V2MnGeP (P63/mmc)

The starting structure is that of Zr2NiP2 (P63/mmc), with Zr replaced by V, the P on one of its sites replaced by Ge, and Ni replaced by Mn.

VASP relaxed the atoms and the lattice in PBE, with PBE PAW potentials (P, V_pv, Mn_pv, Ge_d), a 520 eV cutoff, Gaussian smearing of 0.1 eV and 8×8×3 k-points along the computed cell's own vectors. The spins are collinear and spin–orbit coupling is left out, so no moment has an orbital part. An atom's moment is the part within a sphere round it, so the atoms' moments needn't add up to the cell's. In a test, such moments on V to Ni lay typically 0.2 to 0.4 μB from measured ordered moments. In a test, a search of spin orders like the one below ended with antiparallel spins for three in four known antiferromagnets, and with parallel ones for seven in eight ferromagnets.

Computing times, on virtual CPUs of a shared Intel Xeon server
Method | k-points | Work | Runs | Total CPU time
PBE (VASP) | 8×8×3 | 1 cell of 10 atoms, relaxed | 7 | 1.9 h
A total includes any relaxation, mostly from another method's geometry, and further runs for band edges, spin states, other properties or references, whose cells and meshes can differ.

A machine-learned potential finds that the relaxed structure, once disturbed, distorts and gains about 50 meV per atom or more. The atoms moved far, or the cell changed much in shape, as it relaxed. So its bonds may not be those of the starting structure. The PBE formation energy is against the pure elements, each relaxed by the same method, and has no fitted corrections. In a test on known compounds, such values lay typically 0.05 eV per atom from measured enthalpies, and over 0.18 in one case of ten. It doesn't show whether the crystal is stable against other compounds.

The crystal is hexagonal (P63/mmc). Its 10-atom cell in fractional coordinates:
a, b, c = 3.845, 3.845, 10.641 Å; α, β, γ = 90°, 90°, 120°
P 0.6667 0.3333 0.25
P 0.3333 0.6667 0.75
V 0.6667 0.3333 0.8787
V 0.3333 0.6667 0.1213
V 0.3333 0.6667 0.3787
V 0.6667 0.3333 0.6213
Mn 0 0 0.75
Mn 0 0 0.25
Ge 0 0 0
Ge 0 0 0.5

Spin moments in μB, in the same order of atoms:
PBE: 0.02 −0.02 0.74 −0.74 −0.74 0.74 −0.36 0.36 0.00 0.00

Property | Method and value
Net spin moment of the 10-atom cell | PBE gives 0.00 μB
Formation energy | PBE gives −0.334 eV/atom
Volume | PBE gives 13.62 Å³ per atom

In PBE the state given has antiparallel spins that cancel, and no gap or one of under 0.1 eV. Its spins started with sizes of 2.5 μB on V and 4 μB on Mn. The crystal was first relaxed from a start with parallel spins, and two other patterns of signs were then tried at that geometry. The lower lay 6 meV per atom of Mn or V below the first state, so it was relaxed in its turn and is the one given. The first had antiparallel spins that don't cancel, with a net moment of 1.46 μB for this cell. So small a difference leaves the true order open. The relaxation kept the symmetry of the atoms and their starting spins. Any distortions of under 0.02 Å were then averaged out.